Relaxed structures: LiFeCl4

Films of LiFeCl4 with (100) faces were cut to different thicknesses. Each has the bulk's composition, and bare surfaces. The in-plane lattice was held at the bulk's, and all atoms relaxed.

LiFeCl4 (I-4), spin-polarized, relaxed in LDA (SIESTA):
{"group": "I-4", "cell": {"a": 5.124, "c": 10.087}, "sites": [["Cl", "8g", 0.2303, 0.7658, 0.371], ["Fe", "2c", 0, 0.5, 0.25], ["Li", "2a", 0, 0, 0]]}

The (100) surface of LiFeCl4 (I-4), 5.6 Å film, spin-polarized, relaxed in r2SCAN (VASP):
12
Lattice="10.3677 0 0 0 5.5236 0 0 0 18.3658" pbc="T T F"
Cl 8.164 1.396 5.828
Cl 5.982 4.301 6.936
Fe 7.698 0.089 7.446
Cl 9.428 4.342 8.026
Li 5.675 2.961 8.802
Cl 1.932 1.547 9.071
Cl 7.116 1.215 9.294
Li 0.491 5.324 9.564
Cl 4.244 3.943 10.34
Fe 2.514 2.672 10.92
Cl 0.798 3.985 11.43
Cl 2.98 1.365 12.538

The (100) surface of LiFeCl4 (I-4), 5.6 Å film, spin-polarized, relaxed in PBEsol (GPAW):
12
Lattice="10.2209 0 0 0 5.5595 0 0 0 18.3658" pbc="T T F"
Cl 8.003 1.435 5.875
Cl 5.88 4.332 6.933
Fe 7.582 0.083 7.469
Cl 9.324 4.374 7.983
Li 5.629 2.971 8.809
Cl 1.909 1.612 9.029
Cl 7.02 1.168 9.337
Li 0.519 5.368 9.557
Cl 4.214 3.965 10.383
Fe 2.472 2.696 10.897
Cl 0.77 4.007 11.432
Cl 2.893 1.345 12.491

The (100) surface of LiFeCl4 (I-4), 8.4 Å film, spin-polarized, relaxed in r2SCAN (VASP):
18
Lattice="10.3677 0 0 0 5.5236 0 0 0 21.1496" pbc="T T F"
Cl 8.843 1.659 6.504
Cl 6.286 4.588 6.855
Fe 7.75 0.39 7.805
Cl 8.948 4.462 9.001
Li 6.063 3.778 9.122
Cl 1.206 1.541 9.27
Cl 3.705 4.084 9.307
Cl 6.497 1.461 9.375
Li 10.361 0 10.575
Fe 2.494 2.762 10.575
Cl 3.705 1.439 11.842
Cl 6.497 4.062 11.775
Cl 1.206 3.983 11.88
Li 6.063 1.745 12.027
Cl 8.948 1.062 12.149
Fe 7.75 5.133 13.344
Cl 6.286 0.936 14.295
Cl 8.843 3.864 14.646

The (100) surface of LiFeCl4 (I-4), 8.4 Å film, spin-polarized, relaxed in PBEsol (GPAW):
18
Lattice="10.2209 0 0 0 5.5595 0 0 0 21.1496" pbc="T T F"
Cl 8.725 1.699 6.532
Cl 6.15 4.672 6.833
Fe 7.605 0.42 7.8
Cl 8.759 4.497 9.005
Li 6.096 3.854 9.174
Cl 1.193 1.572 9.261
Cl 3.681 4.11 9.315
Cl 6.369 1.481 9.372
Li 0.011 0 10.575
Fe 2.485 2.78 10.575
Cl 3.681 1.449 11.834
Cl 6.369 4.078 11.778
Cl 1.193 3.987 11.888
Li 6.096 1.706 11.975
Cl 8.759 1.063 12.145
Fe 7.605 5.139 13.35
Cl 6.15 0.888 14.317
Cl 8.725 3.86 14.617

The (100) surface of LiFeCl4 (I-4), 8.4 Å film, spin-polarized, relaxed in LDA (SIESTA):
18
Lattice="10.0813 0 0 0 5.1248 0 0 0 21.1496" pbc="T T F"
Cl 8.762 1.589 6.783
Cl 6.225 4.089 6.88
Fe 7.569 0.292 7.922
Cl 1.149 1.472 9.186
Cl 8.588 3.947 9.226
Cl 6.1 1.268 9.335
Li 5.943 3.651 9.326
Cl 3.577 3.936 9.349
Li 0.029 0 10.575
Fe 2.436 2.562 10.575
Cl 3.577 1.189 11.8
Li 5.943 1.474 11.824
Cl 6.1 3.857 11.815
Cl 8.588 1.178 11.923
Cl 1.149 3.653 11.963
Fe 7.569 4.833 13.228
Cl 6.225 1.036 14.27
Cl 8.762 3.536 14.367

The (100) surface of LiFeCl4 (I-4), 11.1 Å film, spin-polarized, relaxed in r2SCAN (VASP):
24
Lattice="10.3677 0 0 0 5.5236 0 0 0 23.9333" pbc="T T F"
Cl 8.943 1.531 6.508
Cl 6.332 4.463 6.845
Fe 7.748 0.325 7.785
Cl 8.896 4.414 9.1
Li 6.163 3.716 9.165
Cl 6.492 1.406 9.289
Cl 1.224 1.619 9.335
Cl 3.759 4.129 9.382
Li 10.3 0.065 10.563
Fe 2.526 2.826 10.628
Cl 3.768 1.49 11.847
Cl 1.239 4.108 11.933
Cl 6.423 4.177 12.001
Cl 8.952 1.272 12.086
Fe 7.709 5.46 13.306
Li 5.116 2.696 13.37
Cl 6.408 1.143 14.598
Cl 1.308 1.356 14.644
Cl 8.943 4.157 14.551
Cl 3.713 3.872 14.833
Li 0.979 4.57 14.768
Fe 2.565 2.437 16.148
Cl 1.148 3.823 17.088
Cl 3.759 1.231 17.426

The (100) surface of LiFeCl4 (I-4), 11.1 Å film, spin-polarized, relaxed in PBEsol (GPAW):
24
Lattice="10.2209 0 0 0 5.5595 0 0 0 23.9333" pbc="T T F"
Cl 8.786 1.616 6.502
Cl 6.181 4.588 6.858
Fe 7.604 0.405 7.784
Cl 8.754 4.499 9.068
Li 6.187 3.836 9.237
Cl 6.393 1.479 9.315
Cl 1.191 1.695 9.312
Cl 3.725 4.189 9.405
Li 10.183 0.085 10.563
Fe 2.499 2.865 10.624
Cl 3.709 1.497 11.829
Cl 1.223 4.129 11.956
Cl 6.334 4.21 11.978
Cl 8.82 1.283 12.105
Fe 7.61 5.474 13.309
Li 5.073 2.695 13.37
Cl 8.835 4.15 14.528
Cl 6.302 1.085 14.621
Cl 1.283 1.301 14.618
Li 1.077 4.503 14.696
Cl 3.643 3.84 14.865
Fe 2.493 2.375 16.149
Cl 1.071 3.752 17.076
Cl 3.676 1.164 17.431

The (100) surface of LiFeCl4 (I-4), 11.1 Å film, spin-polarized, relaxed in LDA (SIESTA):
24
Lattice="10.0813 0 0 0 5.1248 0 0 0 23.9333" pbc="T T F"
Cl 8.751 1.488 6.85
Cl 6.21 3.95 7.037
Fe 7.55 0.207 8.006
Cl 1.205 1.483 9.223
Cl 8.667 3.882 9.302
Cl 3.69 3.911 9.448
Cl 6.237 1.15 9.526
Li 6.096 3.51 9.532
Li 9.945 0.172 10.603
Fe 2.46 2.584 10.61
Cl 3.586 1.183 11.826
Cl 1.131 3.794 11.912
Cl 6.172 3.894 12.021
Cl 8.626 1.38 12.108
Li 4.904 2.39 13.33
Fe 7.501 5.103 13.323
Cl 1.197 1.413 14.407
Li 1.055 4.178 14.402
Cl 8.73 3.776 14.485
Cl 3.627 3.805 14.631
Cl 6.245 1.079 14.71
Fe 2.509 2.355 15.927
Cl 1.17 3.738 16.897
Cl 3.711 1.075 17.083
